Relaxed structures: PbCd2Se3

One point defect at a time was put into PbCd2Se3: Se vacancy (site 2 of 2); Cd vacancy (site 1 of 2); F interstitial. The perfect cell has 36 atoms. Its lattice was held, and the atoms relaxed.

PbCd2Se3 (C2/c), relaxed in r2SCAN:
{"group": "C2/c", "cell": {"a": 7.15, "b": 12.472, "c": 7.127, "beta": 108.85}, "sites": [["Cd", "4e", 0, 0.0846, 0.75], ["Cd", "4e", 0, 0.2536, 0.25], ["Pb", "4e", 0, 0.4186, 0.75], ["Se", "4c", 0.25, 0.25, 0], ["Se", "8f", 0.2269, 0.0928, 0.502]]}

A neutral Se vacancy (site 2 of 2) in PbCd2Se3 (C2/c), 36-atom cell, relaxed in r2SCAN:
{"group": "P-1", "cell": {"a": 9.274, "b": 9.274, "c": 11.612, "alpha": 71.89, "beta": 71.89, "gamma": 84.51}, "sites": [["Cd", "2i", 0.1369, 0.9974, 0.0922], ["Cd", "2i", 0.1633, 0.34, 0.2471], ["Cd", "2i", 0.1634, 0.6685, 0.4163], ["Cd", "2i", 0.1733, 0.6566, 0.9179], ["Cd", "2i", 0.498, 0.6617, 0.5855], ["Cd", "2i", 0.4996, 0, 0.2579], ["Pb", "2i", 0.1645, 0.002, 0.5808], ["Pb", "2i", 0.1729, 0.3329, 0.747], ["Pb", "2i", 0.4987, 0.308, 0.9262], ["Se", "1f", 0.5, 0, 0.5], ["Se", "2i", 0.1469, 0.3339, 0.0145], ["Se", "2i", 0.1621, 0.3456, 0.4834], ["Se", "2i", 0.1661, 0.6704, 0.1683], ["Se", "2i", 0.1687, 0.6661, 0.6648], ["Se", "2i", 0.1862, 0.9801, 0.8504], ["Se", "2i", 0.1899, 0.0037, 0.3097], ["Se", "2i", 0.4835, 0.6685, 0.348], ["Se", "2i", 0.4961, 0.6467, 0.8298]]}

A neutral Se vacancy (site 2 of 2) in PbCd2Se3 (C2/c), 36-atom cell, relaxed in PBEsol:
{"group": "P-1", "cell": {"a": 9.165, "b": 9.165, "c": 11.503, "alpha": 71.75, "beta": 71.75, "gamma": 84.39}, "sites": [["Cd", "2i", 0.1369, 0.9976, 0.0916], ["Cd", "2i", 0.1613, 0.6701, 0.4165], ["Cd", "2i", 0.1639, 0.3398, 0.2465], ["Cd", "2i", 0.1748, 0.6551, 0.9177], ["Cd", "2i", 0.4984, 0.6629, 0.5848], ["Cd", "2i", 0.4995, 0.003, 0.7391], ["Pb", "2i", 0.1621, 0.0023, 0.5818], ["Pb", "2i", 0.1739, 0.3312, 0.7466], ["Pb", "2i", 0.4977, 0.3093, 0.9254], ["Se", "1f", 0.5, 0, 0.5], ["Se", "2i", 0.146, 0.3323, 0.0143], ["Se", "2i", 0.1632, 0.346, 0.483], ["Se", "2i", 0.1653, 0.6708, 0.1683], ["Se", "2i", 0.1686, 0.6657, 0.665], ["Se", "2i", 0.1882, 0.9779, 0.8505], ["Se", "2i", 0.1925, 0.0057, 0.3074], ["Se", "2i", 0.4815, 0.6678, 0.3481], ["Se", "2i", 0.4979, 0.6451, 0.8288]]}

A neutral Cd vacancy (site 1 of 2) in PbCd2Se3 (C2/c), 36-atom cell, relaxed in r2SCAN:
35
Lattice="-1.232 -6.2359 -6.7524 -1.232 6.2359 -6.7524 9.4925 0 -6.6882" pbc="T T T"
Cd 6.432 -1.032 -18.51
Se 7.519 1.135 -16.752
Pb 1.631 -0.975 -15.19
Cd 5.265 1.043 -15.132
Se 6.308 -1.126 -13.452
Se 3.041 1.144 -13.468
Se 6.439 3.094 -13.467
Se 6.65 -5.111 -13.363
Cd 0.508 -3.118 -11.782
Cd 7.692 -3.118 -11.777
Cd 4.1 -1.047 -11.779
Pb 0.474 1.003 -11.842
Cd 4.1 3.17 -11.779
Pb 7.726 1.003 -11.717
Se 1.892 -1.126 -10.107
Se 5.159 1.144 -10.091
Se 1.761 3.094 -10.092
Se 8.73 3.23 -10.117
Se 5.392 5.156 -10.115
Se 5.227 -3.1 -10.01
Cd 2.875 -3.189 -8.436
Pb -0.646 -1.059 -8.435
Pb 6.569 -0.975 -8.368
Cd 2.935 1.043 -8.427
Cd 6.557 3.047 -8.37
Cd -0.646 3.106 -8.435
Se 0.681 1.135 -6.806
Se 4.205 3.136 -6.796
Se 0.702 -3.005 -6.689
Se 4.04 -1.08 -6.691
Se 0.501 4.95 -6.624
Cd 1.768 -1.032 -5.048
Pb 5.332 1.034 -5.027
Se -0.562 -1.286 -3.494
Se 2.782 1.125 -3.443

A neutral Cd vacancy (site 1 of 2) in PbCd2Se3 (C2/c), 36-atom cell, relaxed in PBEsol:
35
Lattice="-1.2063 -6.156 -6.6822 -1.2063 6.156 -6.6822 9.3953 0 -6.6371" pbc="T T T"
Se 7.46 1.128 -16.608
Pb 1.645 -0.939 -15.044
Cd 5.226 1.034 -14.999
Se 2.955 -3.053 -13.417
Se 6.258 -1.114 -13.337
Se 3.034 1.128 -13.326
Se 6.382 3.047 -13.342
Se 6.627 -5.041 -13.25
Cd 0.535 -3.056 -11.661
Cd 7.612 -3.056 -11.674
Cd 4.073 -1.041 -11.668
Pb 0.492 0.975 -11.718
Cd 4.073 3.153 -11.668
Cd 7.592 5.134 -11.66
Pb 7.655 0.975 -11.617
Se 1.889 -1.114 -9.998
Se 5.112 1.128 -10.009
Se 1.765 3.047 -9.994
Se 8.659 3.192 -10.036
Se 5.37 5.069 -9.998
Se 5.191 -3.053 -9.919
Cd 2.855 -3.17 -8.351
Pb -0.624 -1.023 -8.349
Pb 6.502 -0.939 -8.292
Cd 2.921 1.034 -8.337
Cd -0.624 3.047 -8.349
Cd 6.498 2.985 -8.302
Se 3.983 -1.087 -6.655
Se 0.687 1.128 -6.727
Se 0.694 -2.964 -6.616
Se 0.498 4.886 -6.572
Cd 1.76 -1.022 -4.993
Pb 5.28 1.006 -4.985
Se -0.54 -1.27 -3.444
Se 2.726 1.115 -3.403

A neutral F interstitial in PbCd2Se3 (C2/c), 36-atom cell, relaxed in r2SCAN:
37
Lattice="-1.232 -6.2359 -6.7524 -1.232 6.2359 -6.7524 9.4925 0 -6.6882" pbc="T T T"
Cd 6.473 -1.012 -18.455
Se 4.339 -1.135 -16.756
Se 7.447 1.164 -16.792
Se 7.648 -3.082 -16.721
Cd 5.315 -3.145 -15.076
Cd 5.231 1.056 -15.133
Se 6.63 -5.108 -13.496
Se 2.998 -3.079 -13.446
Se 6.363 -1.058 -13.389
Se 3.04 1.269 -13.429
Se 6.461 3.146 -13.447
Cd 0.533 -3.051 -11.803
Cd 7.691 -3.081 -11.794
Cd 4.103 -1.005 -11.781
Pb 0.504 0.991 -11.826
Pb 7.714 1.032 -11.705
Cd 4.116 3.171 -11.743
F 2.714 4.9 -11.098
Se 1.786 -1.169 -10.275
Se 5.367 -3.144 -10.2
Se 5.149 1.188 -10.122
Se 1.618 -4.933 -9.955
Se 1.51 2.757 -9.704
Pb 2.857 5.122 -8.595
Cd 2.949 -3.163 -8.479
Pb 6.555 -1.019 -8.488
Pb -0.614 -0.959 -8.431
Cd -0.783 3.111 -8.368
Cd 2.998 1.091 -8.339
Se 3.974 -1.063 -7.159
Se 0.53 -3.043 -6.685
Se 0.353 5.102 -6.699
Se 0.757 1.106 -6.532
Cd 1.814 -1.071 -5.178
Pb 5.282 0.928 -5.026
Se -0.315 -1.1 -3.423
Cd 0.568 1.015 -1.696

A neutral F interstitial in PbCd2Se3 (C2/c), 36-atom cell, relaxed in PBEsol:
37
Lattice="-1.2063 -6.156 -6.6822 -1.2063 6.156 -6.6822 9.3953 0 -6.6371" pbc="T T T"
Cd 6.43 -1.003 -18.276
Se 7.589 -3.047 -16.579
Se 4.335 -1.113 -16.568
Se 7.386 1.164 -16.644
Cd 5.192 1.053 -14.986
Cd 5.275 -3.132 -14.931
Se 6.593 -5.039 -13.357
Se 2.97 -3.034 -13.307
Se 6.3 -1.061 -13.275
Se 3.014 1.239 -13.3
Se 6.398 3.103 -13.318
Cd 0.546 -2.993 -11.692
Cd 7.628 -3.008 -11.686
Cd 4.074 -1.001 -11.662
Pb 0.505 0.983 -11.697
Pb 7.645 0.996 -11.592
Cd 4.118 3.117 -11.65
F 2.757 4.832 -10.992
Se 5.315 -3.1 -10.097
Se 1.795 -1.145 -10.141
Se 5.102 1.176 -10.023
Se 1.595 -4.885 -9.907
Se 1.501 2.77 -9.621
Pb 2.86 5.093 -8.467
Cd 2.924 -3.139 -8.41
Pb 6.506 -0.995 -8.413
Pb -0.601 -0.923 -8.345
Cd 2.95 1.071 -8.288
Cd -0.753 3.032 -8.256
Se 3.933 -1.044 -7.085
Se 0.542 -3.014 -6.642
Se 0.357 5.036 -6.641
Se 0.745 1.101 -6.497
Cd 1.808 -1.06 -5.124
Pb 5.239 0.883 -4.994
Se -0.306 -1.103 -3.387
Cd 0.575 1.013 -1.678
